Relaxed structures: InGaAl2AsP2Sb

Shear strain was applied to InGaAl2AsP2Sb between [001] and [010]. The strain is the decrease of the right angle between them, in hundredths of a radian. Indices refer to the conventional cell of the ordered crystal (Pm). Only the atoms relaxed in the strained cells.

InGaAl2AsP2Sb (Pm), relaxed in PBEsol (VASP):
{"group": "Pm", "cell": {"a": 7.08, "b": 4.09, "c": 13.588, "beta": 100.0}, "sites": [["Al", "1b", 0.2734, 0.5, 0.7633], ["Al", "1b", 0.5018, 0.5, 0.4993], ["Al", "1b", 0.7634, 0.5, 0.2564], ["Al", "1b", 0.9913, 0.5, 0.9904], ["As", "1b", 0.0449, 0.5, 0.1777], ["As", "1b", 0.5653, 0.5, 0.6884], ["Ga", "1a", 0.4966, 0, 0.9879], ["Ga", "1a", 0.738, 0, 0.7576], ["In", "1a", 0.2417, 0, 0.2545], ["In", "1a", 0.9978, 0, 0.4936], ["P", "1a", 0.3307, 0, 0.4448], ["P", "1a", 0.8073, 0, 0.9349], ["P", "1b", 0.3131, 0.5, 0.9397], ["P", "1b", 0.7968, 0.5, 0.4324], ["Sb", "1a", 0.0653, 0, 0.6983], ["Sb", "1a", 0.5726, 0, 0.1807]]}

InGaAl2AsP2Sb (Pm), relaxed in WC (SIESTA):
{"group": "Pm", "cell": {"a": 7.126, "b": 4.116, "c": 13.667, "beta": 100.0}, "sites": [["Al", "1b", 0.2722, 0.5, 0.7629], ["Al", "1b", 0.502, 0.5, 0.4994], ["Al", "1b", 0.7627, 0.5, 0.256], ["Al", "1b", 0.9921, 0.5, 0.9906], ["As", "1b", 0.0451, 0.5, 0.1779], ["As", "1b", 0.5646, 0.5, 0.6885], ["Ga", "1a", 0.4969, 0, 0.988], ["Ga", "1a", 0.7382, 0, 0.7577], ["In", "1a", 0.2417, 0, 0.2547], ["In", "1a", 0.9976, 0, 0.4935], ["P", "1a", 0.331, 0, 0.445], ["P", "1a", 0.8086, 0, 0.9353], ["P", "1b", 0.3128, 0.5, 0.9393], ["P", "1b", 0.7966, 0.5, 0.4321], ["Sb", "1a", 0.0654, 0, 0.6981], ["Sb", "1a", 0.5724, 0, 0.181]]}

InGaAl2AsP2Sb (Pm), +0.75% shear strain between [001] and [010], relaxed in PBEsol (VASP):
16
Lattice="-0.0153 -4.0902 0 -1.2292 -0.0046 -6.9726 13.5883 0.051 0.0001" pbc="T T T"
In 5.48 0.016 -6.957
Al 12.232 -2.002 -6.912
P 4.888 -2.028 -5.556
P 11.711 0.042 -5.629
Al 2.538 -2.037 -5.323
Ga 9.372 -4.054 -5.146
Sb 1.737 -4.081 -3.992
As 8.652 -2.009 -3.941
Al 6.16 -2.022 -3.499
Ga 12.814 0.044 -3.463
P 5.622 -4.068 -2.306
P 12.376 -2.001 -2.183
Al 10.029 -2.004 -1.906
In 3.161 0.01 -1.685
Sb 9.393 -4.048 -0.455
As 2.352 -2.034 -0.313

InGaAl2AsP2Sb (Pm), +0.75% shear strain between [001] and [010], relaxed in WC (SIESTA):
16
Lattice="-0.0154 -4.116 0 -1.2367 -0.0046 -7.0176 13.6675 0.0513 0.0007" pbc="T T T"
Al 12.305 -2.015 -6.961
In 5.511 0.016 -7.001
P 11.784 0.043 -5.674
P 4.913 -2.041 -5.59
Al 2.548 -2.05 -5.352
Ga 9.427 -4.08 -5.18
Sb 1.751 -4.107 -4.017
As 8.704 -2.022 -3.961
Al 6.197 -2.035 -3.522
Ga 12.889 0.044 -3.487
P 5.658 -4.093 -2.322
P 12.443 -2.013 -2.195
Al 10.083 -2.017 -1.91
In 3.182 0.01 -1.696
Sb 9.445 -4.074 -0.458
As 2.368 -2.047 -0.316

InGaAl2AsP2Sb (Pm), +1.5% shear strain between [001] and [010], relaxed in PBEsol (VASP):
16
Lattice="-0.0307 -4.0902 0 -1.2292 -0.0092 -6.9726 13.5883 0.1019 0.0001" pbc="T T T"
In 5.48 0.03 -6.957
Al 12.225 -1.959 -6.912
P 4.88 -2.011 -5.556
P 11.712 0.085 -5.629
Al 2.531 -2.029 -5.323
Ga 9.357 -4.018 -5.146
Sb 1.721 -4.071 -3.992
As 8.645 -1.973 -3.941
Al 6.153 -2 -3.499
Ga 12.814 0.088 -3.463
P 5.607 -4.046 -2.306
P 12.369 -1.956 -2.183
Al 10.021 -1.962 -1.906
In 3.161 0.02 -1.685
Sb 9.377 -4.005 -0.455
As 2.344 -2.023 -0.313

InGaAl2AsP2Sb (Pm), +1.5% shear strain between [001] and [010], relaxed in WC (SIESTA):
16
Lattice="-0.0309 -4.116 0 -1.2367 -0.0093 -7.0176 13.6675 0.1026 0.0007" pbc="T T T"
Al 12.297 -1.971 -6.961
In 5.511 0.032 -7.001
P 11.784 0.086 -5.674
P 4.905 -2.023 -5.59
Al 2.54 -2.043 -5.352
Ga 9.412 -4.043 -5.18
Sb 1.735 -4.098 -4.017
As 8.696 -1.985 -3.961
Al 6.19 -2.013 -3.522
Ga 12.889 0.089 -3.486
P 5.642 -4.071 -2.322
P 12.435 -1.968 -2.195
Al 10.075 -1.976 -1.91
In 3.182 0.021 -1.697
Sb 9.43 -4.032 -0.458
As 2.36 -2.036 -0.316

InGaAl2AsP2Sb (Pm), +2.25% shear strain between [001] and [010], relaxed in PBEsol (VASP):
16
Lattice="-0.046 -4.0902 0 -1.2292 -0.0138 -6.9726 13.5883 0.1529 0.0001" pbc="T T T"
In 5.48 0.045 -6.957
Al 12.217 -1.916 -6.912
P 4.873 -1.995 -5.556
P 11.712 0.128 -5.629
Al 2.523 -2.021 -5.323
Ga 9.341 -3.982 -5.146
Sb 1.705 -4.062 -3.993
As 8.637 -1.936 -3.941
Al 6.145 -1.978 -3.499
Ga 12.814 0.132 -3.462
P 5.591 -4.023 -2.306
P 12.361 -1.912 -2.183
Al 10.013 -1.921 -1.906
In 3.161 0.03 -1.685
Sb 9.361 -3.963 -0.455
As 2.337 -2.012 -0.313

InGaAl2AsP2Sb (Pm), +2.25% shear strain between [001] and [010], relaxed in WC (SIESTA):
16
Lattice="-0.0463 -4.116 0 -1.2367 -0.0139 -7.0176 13.6675 0.1538 0.0007" pbc="T T T"
Al 12.29 -1.928 -6.961
In 5.511 0.047 -7.001
P 11.784 0.129 -5.674
P 4.897 -2.006 -5.59
Al 2.533 -2.035 -5.352
Ga 9.396 -4.007 -5.18
Sb 1.719 -4.089 -4.017
As 8.688 -1.949 -3.961
Al 6.182 -1.99 -3.522
Ga 12.889 0.133 -3.486
P 5.627 -4.048 -2.322
P 12.428 -1.924 -2.194
Al 10.067 -1.935 -1.91
In 3.182 0.031 -1.697
Sb 9.414 -3.989 -0.458
As 2.353 -2.025 -0.316
